Relaxed structures: Lu2Fe2O3Se2

In Lu2Fe2O3Se2, every Fe atom was replaced by Mn or Co. Each began in the structure of Lu2Fe2O3Se2, and the atoms and the lattice relaxed within its symmetry.

Lu2Fe2O3Se2 (I4/mmm), spin-polarized, unstable to distortion according to a learned potential, relaxed in r2SCAN (VASP) (doubtful):
{"group": "I4/mmm", "cell": {"a": 3.89, "c": 18.553}, "sites": [["Fe", "4c", 0, 0.5, 0], ["Lu", "4e", 0, 0, 0.1929], ["O", "2a", 0, 0, 0], ["O", "4d", 0, 0.5, 0.25], ["Se", "4e", 0, 0, 0.3972]]}

Lu2Mn2O3Se2 (I4/mmm), spin-polarized, not the ground state, unstable to distortion according to a learned potential, relaxed in PBEsol (our DFT code):
{"group": "I4/mmm", "cell": {"a": 3.824, "c": 18.373}, "sites": [["Lu", "4e", 0, 0, 0.1919], ["Mn", "4c", 0, 0.5, 0], ["O", "2a", 0, 0, 0], ["O", "4d", 0, 0.5, 0.25], ["Se", "4e", 0, 0, 0.3972]]}

Lu2Mn2O3Se2 (I4/mmm), spin-polarized, not the ground state, unstable to distortion according to a learned potential, relaxed in r2SCAN (VASP) (doubtful):
{"group": "I4/mmm", "cell": {"a": 3.986, "c": 18.625}, "sites": [["Lu", "4e", 0, 0, 0.1956], ["Mn", "4c", 0, 0.5, 0], ["O", "2a", 0, 0, 0], ["O", "4d", 0, 0.5, 0.25], ["Se", "4e", 0, 0, 0.3939]]}

Lu2Co2O3Se2 (I4/mmm), spin-polarized, not the ground state, unstable to distortion according to a learned potential, relaxed in r2SCAN (VASP) (doubtful):
{"group": "I4/mmm", "cell": {"a": 3.848, "c": 18.496}, "sites": [["Co", "4c", 0, 0.5, 0], ["Lu", "4e", 0, 0, 0.1916], ["O", "2a", 0, 0, 0], ["O", "4d", 0, 0.5, 0.25], ["Se", "4e", 0, 0, 0.3983]]}

Lu2Mn2O3Se2 (I4/mmm), held on the lattice of Lu2Fe2O3Se2, spin-polarized, relaxed in PBEsol (our DFT code):
{"group": "I4/mmm", "cell": {"a": 3.798, "c": 18.21}, "sites": [["Lu", "4e", 0, 0, 0.191], ["Mn", "4c", 0, 0.5, 0], ["O", "2a", 0, 0, 0], ["O", "4d", 0, 0.5, 0.25], ["Se", "4e", 0, 0, 0.397]]}

Lu2Mn2O3Se2 (I4/mmm), held on the lattice of Lu2Fe2O3Se2, spin-polarized, relaxed in r2SCAN (VASP) (doubtful):
{"group": "I4/mmm", "cell": {"a": 3.89, "c": 18.558}, "sites": [["Lu", "4e", 0, 0, 0.1936], ["Mn", "4c", 0, 0.5, 0], ["O", "2a", 0, 0, 0], ["O", "4d", 0, 0.5, 0.25], ["Se", "4e", 0, 0, 0.3936]]}
